Relaxed structures: MnPdNiGa

Biaxial strain was applied to MnPdNiGa in the (001) plane. Positive strain is tensile. The atoms and the rest of the lattice relaxed, so that the only stress is the imposed one.

MnPdNiGa (I-4m2), spin-polarized, relaxed in PBEsol (VASP):
{"group": "I-4m2", "cell": {"a": 3.815, "c": 7.085}, "sites": [["Ga", "2b", 0, 0, 0.5], ["Mn", "2a", 0, 0, 0], ["Ni", "2d", 0, 0.5, 0.75], ["Pd", "2c", 0, 0.5, 0.25]]}

MnPdNiGa (I-4m2), spin-polarized, relaxed in LDA (GPAW):
{"group": "I-4m2", "cell": {"a": 3.77, "c": 7.018}, "sites": [["Ga", "2b", 0, 0, 0.5], ["Mn", "2a", 0, 0, 0], ["Ni", "2d", 0, 0.5, 0.75], ["Pd", "2c", 0, 0.5, 0.25]]}

MnPdNiGa (I-4m2), -1% biaxial strain in the (001) plane, spin-polarized, relaxed in PBEsol (VASP):
{"group": "I-4m2", "cell": {"a": 3.777, "c": 7.17}, "sites": [["Ga", "2b", 0, 0, 0.5], ["Mn", "2a", 0, 0, 0], ["Ni", "2d", 0, 0.5, 0.75], ["Pd", "2c", 0, 0.5, 0.25]]}

MnPdNiGa (I-4m2), +1% biaxial strain in the (001) plane, spin-polarized, relaxed in PBEsol (VASP):
{"group": "I-4m2", "cell": {"a": 3.853, "c": 6.992}, "sites": [["Ga", "2b", 0, 0, 0.5], ["Mn", "2a", 0, 0, 0], ["Ni", "2d", 0, 0.5, 0.75], ["Pd", "2c", 0, 0.5, 0.25]]}

MnPdNiGa (I-4m2), +2% biaxial strain in the (001) plane, spin-polarized, relaxed in PBEsol (VASP):
{"group": "I-4m2", "cell": {"a": 3.891, "c": 6.893}, "sites": [["Ga", "2b", 0, 0, 0.5], ["Mn", "2a", 0, 0, 0], ["Ni", "2d", 0, 0.5, 0.75], ["Pd", "2c", 0, 0.5, 0.25]]}

MnPdNiGa (I-4m2), +2% biaxial strain in the (001) plane, spin-polarized, relaxed in LDA (GPAW):
{"group": "I-4m2", "cell": {"a": 3.845, "c": 6.826}, "sites": [["Ga", "2b", 0, 0, 0.5], ["Mn", "2a", 0, 0, 0], ["Ni", "2d", 0, 0.5, 0.75], ["Pd", "2c", 0, 0.5, 0.25]]}

MnPdNiGa (I-4m2), +2% biaxial strain in the (001) plane, other dimensions held, spin-polarized, relaxed in PBEsol (VASP):
{"group": "I-4m2", "cell": {"a": 3.891, "c": 7.085}, "sites": [["Ga", "2b", 0, 0, 0.5], ["Mn", "2a", 0, 0, 0], ["Ni", "2d", 0, 0.5, 0.75], ["Pd", "2c", 0, 0.5, 0.25]]}
